Relaxed structures: InGaAsP

Films of InGaAsP with (010) faces were cut to different thicknesses. Each has the bulk's composition, and bare surfaces. Indices refer to the conventional cell of the ordered crystal (Pmc21). The in-plane lattice was held at the bulk's, and all atoms relaxed.

The (010) surface of InGaAsP (Pmc21), 7.2 Å film, relaxed in PBE (Quantum ESPRESSO):
8
Lattice="6.7625 0 0 0 4.1258 0 0 0 17.6135" pbc="T T F"
As 6.059 0 6.196
In 3.606 0 7.032
Ga 6.611 2.063 7.543
P 2.321 2.063 7.782
P 5.703 2.063 9.832
Ga 3.229 2.063 10.071
In 0.225 0 10.581
As 2.678 0 11.417

The (010) surface of InGaAsP (Pmc21), 14.3 Å film, relaxed in PBE (Quantum ESPRESSO):
16
Lattice="6.7625 0 0 0 4.1258 0 0 0 24.7673" pbc="T T F"
As 6.131 0 6.21
In 3.67 0 6.987
Ga 6.653 2.063 7.573
P 2.369 2.063 7.737
P 5.777 2.063 9.83
Ga 3.368 2.063 9.952
As 2.567 0 11.12
In 6.659 0 11.064
As 5.948 0 13.647
In 3.278 0 13.703
Ga 6.75 2.063 14.815
P 2.396 2.063 14.937
P 5.75 2.063 17.03
Ga 3.272 2.063 17.195
In 0.288 0 17.781
As 2.75 0 18.557

The (010) surface of InGaAsP (Pmc21), 21.5 Å film, relaxed in PBE (Quantum ESPRESSO):
24
Lattice="6.7625 0 0 0 4.1258 0 0 0 31.9211" pbc="T T F"
As 6.152 0 6.209
In 3.689 0 6.978
Ga 6.672 2.063 7.573
P 2.388 2.063 7.726
P 5.796 2.063 9.83
Ga 3.387 2.063 9.939
As 2.578 0 11.102
In 6.667 0 11.075
In 3.316 0 13.671
As 5.979 0 13.662
Ga 6.762 2.063 14.844
P 2.407 2.063 14.896
P 5.788 2.063 17.025
Ga 3.38 2.063 17.077
In 6.697 0 18.25
As 2.598 0 18.259
In 3.286 0 20.847
As 5.959 0 20.819
Ga 0.006 2.063 21.982
P 2.414 2.063 22.091
P 5.769 2.063 24.195
Ga 3.291 2.063 24.349
In 0.308 0 24.943
As 2.771 0 25.712
